Computed properties of Hf2N2S (I4/mmm)

This crystal was derived from Hf2N2O (C2/m) by replacing O by S.

How was it computed?
Our DFT code relaxed the cell in r2SCAN, with our DFT code's soft PAW datasets, plane waves to 500 eV, Gaussian smearing of 0.1 eV. A copy was also relaxed with the hybrid HSE06 (our DFT code) and PBEsol (our DFT code).

Computing times, on virtual CPUs of a shared AMD EPYC server
Method | k-points | One run
r2SCAN (our DFT code) | 10×10×10 | 45 s on 1 CPU
r2SCAN (VASP) | 10×10×10 | not given
PBEsol (our DFT code) | 10×10×10 | 41 s on 1 CPU
r2SCAN+SOC (our DFT code) | 10×10×10 | 94 s on 2 CPUs
LC-ωPBE (VASP) | 4×4×4 | not given
HSE06 (our DFT code) | 10×10×10 | 69 s on 12 CPUs
One run is the wall time to compute the 5-atom cell from scratch, at fixed geometry with those k-points, plus any analysis of its bands, orbitals and charges, which differs between methods. Semilocal runs correct the energies, forces and stresses of LC-ωPBE (VASP) for a coarse k-mesh, and a single run's time leaves them out.

The formation energy's elemental references include the S8 molecule.

Where are the atoms?
The crystal is tetragonal (I4/mmm). Its primitive cell in extended XYZ format, in Å:
5
Lattice="2.8112 2.812 -0.0682 -2.8112 2.812 0.0682 -2.6579 0 6.3875" pbc="T T T"
N -1.329 1.406 3.194
N -1.329 4.218 3.194
S 0 0 0
Hf -2.753 2.812 2.452
Hf 0.095 2.812 3.935

What is known of its stability?
At 0 K, r2SCAN finds no imaginary vibration at the zone centre, though local-orbital WC in the program SIESTA finds it unstable, with imaginary vibration at the zone centre (down to 33i cm⁻¹).

What does the calculation predict?
Property | r2SCAN | HSE06 | PBEsol
Band gap (eV) | 1.94 | 2.54 | 1.38
Formation energy (eV/atom) | −1.820 | −1.704 | −1.619
Volume per atom (Å³) | 19.99 | 20.02 | 19.75
Bulk modulus (GPa) | n/a | 137 | 135
Harmonic-mean hole mass (m_e) | 0.72 | 0.71 | 0.65
Shear modulus (GPa) | n/a | 34 | 31

In r2SCAN the gap is direct; the valence edge is mainly S p and N p; the conduction edge is mainly Hf d. LC-ωPBE typically makes a semiconductor's gap 4.5 eV too wide. The hybrid LC-ωPBE in the program VASP disagrees on the band gap, giving 7.72 eV.